FeCu3Al4 (P4/mmm)

FeCu3Al4 was modelled from FeCo3Al4 (P4/mmm) by replacing Co by Cu.

Method
Structure relaxed by r2SCAN in our DFT code. Also run on that structure: PBEsol+SOC (VASP). Relaxed separately: PBEsol (our DFT code) and the machine-learned potential PET-OMat-S.

Computing times, on virtual CPUs of a shared AMD EPYC server
Method | k-points | One run
r2SCAN (our DFT code) | 12×12×3 | 42 s on 1 CPU
PBEsol (our DFT code) | 12×12×3 | 22 s on 1 CPU
PBEsol+SOC (VASP) | 12×12×3 | not given
rMS-RPBEl (VASP) | 12×12×3 | not given
LAK (VASP) | 12×12×3 | not given
PET-OMat-S | n/a | under 1 s on 1 CPU
One run is the wall time to compute the 8-atom cell from scratch, at fixed geometry with those k-points, plus any analysis of its bands, orbitals and charges, which differs between methods.

The properties listed below are for a state with no moment on Fe. The density of states is a broadened average over interpolated bands, and can be 20% or more from the value at the Fermi level itself.

Properties
Property | r2SCAN | PBEsol | PBEsol+SOC | PET-OMat-S
Formation energy (eV/atom) | −0.222 | −0.268 | n/a | −0.255
Volume per atom (Å³) | 12.52 | 12.50 | n/a | 12.80
Bulk modulus (GPa) | n/a | 144 | n/a | 129
Density of states at E_F (states/eV per atom) | 0.22 | 0.28 | 0.28 | n/a
Highest phonon at Γ (cm⁻¹) | 421 | 395 | n/a | 402

It has no band gap in r2SCAN, and the states at the Fermi level are mainly Al p and Fe d. The hybrid HSE06 in our DFT code has no result, as its electronic state failed the program's own checks. The force field EAM has no result, as it relaxes the crystal to another structure.

Stability
At 0 K, r2SCAN finds no imaginary vibration at the zone centre.

Structure
The crystal is tetragonal (P4/mmm). Its primitive cell in POSCAR format:
FeCu3Al4
1.0
2.9027 0 0
0 2.9027 0
0 0 11.892
Al Fe Cu
4 1 3
Direct
0.5 0.5 0.111
0.5 0.5 0.889
0.5 0.5 0.3696
0.5 0.5 0.6304
0 0 0
0 0 0.5
0 0 0.2425
0 0 0.7575